WRh4 (I4/mmm)

WRh4 was derived from CrRh4 (I4/mmm) by replacing Cr by W.

The geometry is from r2SCAN (our DFT code, 500 eV cutoff) under symmetry constraints. Values from the hybrid HSE06 (our DFT code) and PBEsol (our DFT code) follow a separate relaxation.

Computing times, on virtual CPUs of a shared AMD EPYC server
Method | k-points | One run
r2SCAN (our DFT code) | 14×14×14 | 94 s on 1 CPU
r2SCAN (VASP) | 14×14×14 | not given
PBEsol (our DFT code) | 14×14×14 | 55 s on 1 CPU
MS-B86bl (VASP) | 14×14×14 | not given
LAK (VASP) | 14×14×14 | not given
HSE06 (our DFT code) | 11×11×11 | 38 s on 12 CPUs
One run is the wall time to compute the 5-atom cell from scratch, at fixed geometry with those k-points, plus any analysis of its bands, orbitals and charges, which differs between methods.

HSE06 tends to make a metal's bands too wide and its moments too large, so a GGA is often nearer to measurement. The density of states is a broadened average over interpolated bands, and can be 20% or more from the value at the Fermi level itself.

Property | Method and value
Formation energy (eV/atom) | r2SCAN gives −0.074, HSE06 gives −0.109, PBEsol gives −0.082
Volume per atom (Å³) | r2SCAN gives 14.17, HSE06 gives 13.96, PBEsol gives 13.95
Bulk modulus (GPa) | PBEsol gives 292
Density of states at E_F (states/eV per atom) | r2SCAN gives 1.04, HSE06 gives 0.61, PBEsol gives 1.10
Shear modulus (GPa) | PBEsol gives 155
Debye temperature from elasticity (K) | PBEsol gives 456

It has no band gap in r2SCAN, and the states at the Fermi level are mainly Rh d. It has none in HSE06 either.

At 0 K, r2SCAN finds no imaginary vibration at the zone centre.

The crystal is tetragonal (I4/mmm). Its primitive cell in JSON:
{"lattice_angstrom": [[0.0, -2.7202, 0.0], [-2.7202, 0.0, 0.0], [1.3601, -1.3601, -9.5718]], "species": ["W", "Rh", "Rh", "Rh", "Rh"], "fractional": [[0.0, 0.0, 0.0], [0.2027, 0.7973, 0.5946], [0.7973, 0.2027, 0.4054], [0.4012, 0.5988, 0.1976], [0.5988, 0.4012, 0.8024]]}